Relaxed structures: NbW2MoSe8

Hydrostatic pressure was applied to NbW2MoSe8. The atoms and the lattice relaxed at each pressure.

NbW2MoSe8 (Imm2), relaxed in LDA (SIESTA):
{"group": "Imm2", "cell": {"a": 3.307, "b": 25.026, "c": 5.73}, "sites": [["Mo", "2a", 0, 0, 0.6642], ["Nb", "2b", 0, 0.5, 0.67], ["Se", "4d", 0, 0.0681, 0.3364], ["Se", "4d", 0, 0.1832, 0.6665], ["Se", "4d", 0, 0.3168, 0.6666], ["Se", "4d", 0, 0.4333, 0.3301], ["W", "4d", 0, 0.25, 0.3333]]}

NbW2MoSe8 (Imm2), at 1.5 GPa, relaxed in PBE+D3(BJ) (VASP):
{"group": "Imm2", "cell": {"a": 3.299, "b": 24.838, "c": 5.718}, "sites": [["Mo", "2a", 0, 0, 0.3358], ["Nb", "2b", 0, 0.5, 0.3302], ["Se", "4d", 0, 0.0686, 0.6632], ["Se", "4d", 0, 0.1826, 0.3334], ["Se", "4d", 0, 0.3174, 0.3334], ["Se", "4d", 0, 0.4328, 0.6703], ["W", "4d", 0, 0.25, 0.6667]]}

NbW2MoSe8 (Imm2), at 1.5 GPa, relaxed in LDA (SIESTA):
{"group": "Imm2", "cell": {"a": 3.291, "b": 24.651, "c": 5.704}, "sites": [["Mo", "2a", 0, 0, 0.3353], ["Nb", "2b", 0, 0.5, 0.3301], ["Se", "4d", 0, 0.0691, 0.6633], ["Se", "4d", 0, 0.1821, 0.3338], ["Se", "4d", 0, 0.3179, 0.3336], ["Se", "4d", 0, 0.4322, 0.6695], ["W", "4d", 0, 0.25, 0.667]]}

NbW2MoSe8 (Imm2), at 3 GPa, relaxed in PBE+D3(BJ) (VASP):
{"group": "Imm2", "cell": {"a": 3.283, "b": 24.524, "c": 5.69}, "sites": [["Mo", "2a", 0, 0, 0.6645], ["Nb", "2b", 0, 0.5, 0.6694], ["Se", "4d", 0, 0.0695, 0.3368], ["Se", "4d", 0, 0.1817, 0.6666], ["Se", "4d", 0, 0.3183, 0.6666], ["Se", "4d", 0, 0.4319, 0.3298], ["W", "4d", 0, 0.25, 0.3333]]}

NbW2MoSe8 (Imm2), at 3 GPa, relaxed in LDA (SIESTA):
{"group": "Imm2", "cell": {"a": 3.277, "b": 24.38, "c": 5.679}, "sites": [["Mo", "2a", 0, 0, 0.6647], ["Nb", "2b", 0, 0.5, 0.6695], ["Se", "4d", 0, 0.0699, 0.3364], ["Se", "4d", 0, 0.1812, 0.6664], ["Se", "4d", 0, 0.3187, 0.6666], ["Se", "4d", 0, 0.4314, 0.3303], ["W", "4d", 0, 0.25, 0.3332]]}

NbW2MoSe8 (Imm2), at 4.5 GPa, relaxed in PBE+D3(BJ) (VASP):
{"group": "Imm2", "cell": {"a": 3.268, "b": 24.284, "c": 5.664}, "sites": [["Mo", "2a", 0, 0, 0.6648], ["Nb", "2b", 0, 0.5, 0.6692], ["Se", "4d", 0, 0.0702, 0.3368], ["Se", "4d", 0, 0.1809, 0.6665], ["Se", "4d", 0, 0.3191, 0.6665], ["Se", "4d", 0, 0.4312, 0.3299], ["W", "4d", 0, 0.25, 0.3332]]}

NbW2MoSe8 (Imm2), at 4.5 GPa, relaxed in LDA (SIESTA):
{"group": "Imm2", "cell": {"a": 3.263, "b": 24.17, "c": 5.654}, "sites": [["Mo", "2a", 0, 0, 0.6646], ["Nb", "2b", 0, 0.5, 0.6689], ["Se", "4d", 0, 0.0705, 0.3362], ["Se", "4d", 0, 0.1806, 0.6666], ["Se", "4d", 0, 0.3194, 0.6668], ["Se", "4d", 0, 0.4308, 0.3301], ["W", "4d", 0, 0.25, 0.3335]]}
